Crystal record: Cd7S5Te2 (R3m)

The starting structure is that of CdS (F-43m), with 2/7 of the S replaced by Te in one ordered arrangement.

Our DFT code relaxed the cell in r2SCAN, with our DFT code's soft PAW datasets, plane waves to 500 eV, Gaussian smearing of 0.02 eV. A copy was also relaxed with the hybrid HSE06 (our DFT code).

Computing times, on virtual CPUs of a shared AMD EPYC server
Method | k-points | One run
r2SCAN (our DFT code) | 7×7×7 | 2.9 min on 2 CPUs
HSE03 (our DFT code) | 4×4×4 | 61 s on 6 CPUs
HSE06 (our DFT code) | 4×4×4 | 1.7 min on 6 CPUs
One run is the wall time to compute the 14-atom cell from scratch, at fixed geometry with those k-points, plus any analysis of its bands, orbitals and charges, which differs between methods. Semilocal runs correct the energies, forces and stresses of HSE06 (our DFT code) for a coarse k-mesh, and a single run's time leaves them out.

Spin-orbit coupling is left out of the properties listed below, though the crystal holds Te. The formation energy's elemental references include the S8 molecule. For the thermal conductivity, force constants were fitted to randomly displaced supercells, with k-meshes of their own, for the phonons' Boltzmann equation with three-phonon, four-phonon and isotope scattering. The crystal is perfect, ordered and at its 0 K volume, and conduction and scattering by electrons are left out. With r2SCAN or PBEsol, half of about 90 measured crystals came within a fifth and nine in ten within a factor of 2, not counting the softest and most anharmonic, for which no value is given. Heat that tunnels between modes is added, by Wigner's formula. Where a gap was too narrow for Born charges, long-range dipole forces are left out, which in tests changed a value by up to about 10%. A random alloy can conduct several times less than an ordered one, and tens of times less if its masses differ widely. A learned potential lacks long-range dipole forces, and is typically 10 to 25% from DFT. The HSE06 k-mesh is coarse, which can put its gap about 0.1 eV off.

The crystal is trigonal (R3m). Its primitive cell in fractional coordinates:
a, b, c = 4.288, 4.288, 24.716 Å; α, β, γ = 94.98°, 90°, 120°
S 0.0317 0.0633 0.095
S 0.4645 0.9291 0.3936
S 0.8974 0.7948 0.6922
S 0.6088 0.2176 0.8264
S 0.3202 0.6405 0.9607
Cd 0.9971 0.9942 0.9913
Cd 0.7087 0.4174 0.126
Cd 0.4302 0.8604 0.2906
Cd 0.1415 0.2831 0.4246
Cd 0.8631 0.7262 0.5892
Cd 0.5742 0.1485 0.7227
Cd 0.2857 0.5713 0.857
Te 0.747 0.494 0.2411
Te 0.1799 0.3598 0.5397

Property | Method and value
Band gap (eV) | r2SCAN gives 0.23, HSE06 gives 0.66
Formation energy (eV/atom) | r2SCAN gives −0.710, HSE06 gives −0.691
Volume per atom (Å³) | r2SCAN gives 27.97, HSE06 gives 28.07
Mean lattice thermal conductivity at 300 K (W/(m K)) | r2SCAN gives 3.84

The r2SCAN gap is so narrow that the bands may be crossed or inverted. HLE16 in the program VASP disagrees on the band gap, giving 1.06 eV.

At 0 K, r2SCAN finds no imaginary vibration at the zone centre.